Relaxed structures: IrCu2

One point defect at a time was put into strained IrCu2: Ir vacancy; N interstitial; H interstitial. The perfect cell has 27 atoms. Its lattice was held, and the atoms relaxed.

IrCu2 (P-3m1), under -1.5% of biaxial strain in the (0001) plane ({111} on the underlying cubic axes), relaxed in PBE (VASP):
{"group": "P-3m1", "cell": {"a": 2.623, "c": 6.457}, "sites": [["Cu", "2d", "1/3", "2/3", 0.3415], ["Ir", "1a", 0, 0, 0]]}

A neutral Ir vacancy in IrCu2 (P-3m1), under -1.5% of biaxial strain in the (0001) plane ({111} on the underlying cubic axes), 27-atom cell, relaxed in PBE (VASP):
{"group": "R-3m", "cell": {"a": 7.87, "c": 19.371}, "sites": [["Cu", "18h", 0.1093, 0.2187, 0.111], ["Cu", "18h", 0.1096, 0.5548, 0.4473], ["Cu", "18h", 0.1111, 0.5556, 0.1142], ["Ir", "6c", 0, 0, 0.3329], ["Ir", "18f", 0, 0.3326, 0]]}

A neutral N interstitial in IrCu2 (P-3m1), under -1.5% of biaxial strain in the (0001) plane ({111} on the underlying cubic axes), 27-atom cell, relaxed in PBE (VASP):
{"group": "R3m", "cell": {"a": 7.87, "c": 19.371}, "sites": [["Cu", "3a", 0, 0, 0.1106], ["Cu", "3a", 0, 0, 0.4405], ["Cu", "3a", 0, 0, 0.7726], ["Cu", "9b", 0.2149, 0.4298, 0.6744], ["Cu", "9b", 0.2197, 0.1098, 0.3359], ["Cu", "9b", 0.2215, 0.443, 0.336], ["Cu", "18c", 0.0006, 0.3293, 0.4417], ["Ir", "9b", 0.1003, 0.5501, 0.5515], ["Ir", "9b", 0.1086, 0.5543, 0.8892], ["Ir", "9b", 0.1089, 0.2177, 0.5552], ["N", "3a", 0, 0, 0.9449]]}

A neutral H interstitial in IrCu2 (P-3m1), under -1.5% of biaxial strain in the (0001) plane ({111} on the underlying cubic axes), 27-atom cell, relaxed in PBE (VASP):
{"group": "R-3m", "cell": {"a": 7.87, "c": 19.371}, "sites": [["Cu", "18h", 0.1072, 0.5536, 0.6129], ["Cu", "18h", 0.1104, 0.2209, 0.6137], ["Cu", "18h", 0.1105, 0.5553, 0.9475], ["H", "3a", 0, 0, 0], ["Ir", "3b", 0, 0, 0.5], ["Ir", "6c", 0, 0, 0.1686], ["Ir", "18g", 0, 0.3328, 0.5]]}
